AlGaV2O8 (P-1)

This crystal was modelled from InVO4 (P2/c) by making a 2 + 2 superlattice of In and Ga (001) planes, then replacing In by Al.

Structure relaxed by r2SCAN in the program VASP. Also run on that structure: the hybrid HSE06 (VASP). Relaxed separately: PBEsol (Quantum ESPRESSO).

Computing times, on virtual CPUs of a shared Intel Xeon server
Method | k-points | One run
r2SCAN (VASP) | 5×4×2 | not given
PBEsol (Quantum ESPRESSO) | 5×4×2 | 4.1 min on 16 CPUs
M05-2X (VASP) | 3×2×1 | not given
HSE06 (VASP) | 3×2×1 | not given
One run is the wall time to compute the 24-atom cell from scratch, at fixed geometry with those k-points, plus any analysis of its bands, orbitals and charges, which differs between methods.

The crystal is triclinic, P-1 (No. 2), with a = 4.407 Å, b = 5.423 Å, c = 9.528 Å, α = 90.9°, β = 90.7°, γ = 93.0°. Its sites are O 2i (0.228, 0.880, 0.041), 2i (0.759, 0.121, 0.455), 2i (0.235, 0.119, 0.804), 2i (0.235, 0.128, 0.293), 2i (0.279, 0.618, 0.279), 2i (0.742, 0.376, 0.216), 2i (0.278, 0.387, 0.539), 2i (0.279, 0.381, 0.041); V 2i (0.538, 0.330, 0.371), 2i (0.468, 0.678, 0.120); Ga 2i (0.001, 0.164, 0.631); Al 2i (0.007, 0.161, 0.129). Al has 6 O at 1.86 to 2.02 Å; V has 6 O at 1.73 to 2.28 Å; Ga has 6 O at 1.90 to 2.08 Å.

Method | Band gap (eV) | Formation energy (eV/atom) | Volume per atom (Å³) | Harmonic-mean electron mass (m_e)
r2SCAN | 2.19 | −2.589 | 9.47 | 2.619
HSE06 | 3.27 | n/a | n/a | n/a
PBEsol | 1.95 | −2.409 | 9.40 | 2.343

In r2SCAN the gap is nearly direct; the valence edge is mainly O p; the conduction edge is mainly V d. M05-2X typically makes a semiconductor's gap 2.1 eV too wide. The hybrid M05-2X in the program VASP disagrees on the band gap, giving 6.65 eV.

At 0 K, the machine-learned potential PET-OMAD-S finds no imaginary vibration at the zone centre.